Relaxed structures: NaBiF2Cl2

In NaBiF2Cl2, one Cl atom in 8 (next to 4 Bi, 4 Cl, 4 F and 1 Na) was replaced by S, Se or Br. All runs used one cell of 24 atoms, in which the atoms and the lattice relaxed.

S substituting for Cl (next to 4 Bi, 4 Cl, 4 F and 1 Na) in NaBiF2Cl2 (P4mm), 1 in 8, spin-polarized, relaxed in PBE (GPAW):
{"group": "I4mm", "cell": {"a": 7.997, "c": 13.785}, "sites": [["Bi", "8c", 0.2473, 0.2473, 0.6481], ["Cl", "2a", 0, 0, 0.0682], ["Cl", "4b", 0, 0.5, 0.0727], ["Cl", "8c", 0.2411, 0.2411, 0.4398], ["F", "8d", 0, 0.2498, 0.7455], ["F", "8d", 0, 0.251, 0.2405], ["Na", "2a", 0, 0, 0.3431], ["Na", "2a", 0, 0, 0.8569], ["Na", "4b", 0, 0.5, 0.3539], ["S", "2a", 0, 0, 0.5829]]}

Se substituting for Cl (next to 4 Bi, 4 Cl, 4 F and 1 Na) in NaBiF2Cl2 (P4mm), 1 in 8, spin-polarized, relaxed in PBE (GPAW):
{"group": "I4mm", "cell": {"a": 8.031, "c": 13.827}, "sites": [["Bi", "8c", 0.2485, 0.2485, 0.6489], ["Cl", "2a", 0, 0, 0.07], ["Cl", "4b", 0, 0.5, 0.0736], ["Cl", "8c", 0.2439, 0.2439, 0.4397], ["F", "8d", 0, 0.2496, 0.745], ["F", "8d", 0, 0.2513, 0.2419], ["Na", "2a", 0, 0, 0.3393], ["Na", "2a", 0, 0, 0.8573], ["Na", "4b", 0, 0.5, 0.3541], ["Se", "2a", 0, 0, 0.576]]}

Br substituting for Cl (next to 4 Bi, 4 Cl, 4 F and 1 Na) in NaBiF2Cl2 (P4mm), 1 in 8, relaxed in PBE (GPAW):
{"group": "I4mm", "cell": {"a": 8.09, "c": 13.626}, "sites": [["Bi", "8c", 0.2493, 0.2493, 0.1499], ["Br", "2a", 0, 0, 0.5634], ["Cl", "2a", 0, 0, 0.0758], ["Cl", "4b", 0, 0.5, 0.0734], ["Cl", "8c", 0.2451, 0.2451, 0.9396], ["F", "8d", 0, 0.2499, 0.7416], ["F", "8d", 0, 0.2506, 0.2436], ["Na", "2a", 0, 0, 0.3451], ["Na", "2a", 0, 0, 0.8575], ["Na", "4b", 0, 0.5, 0.3565]]}
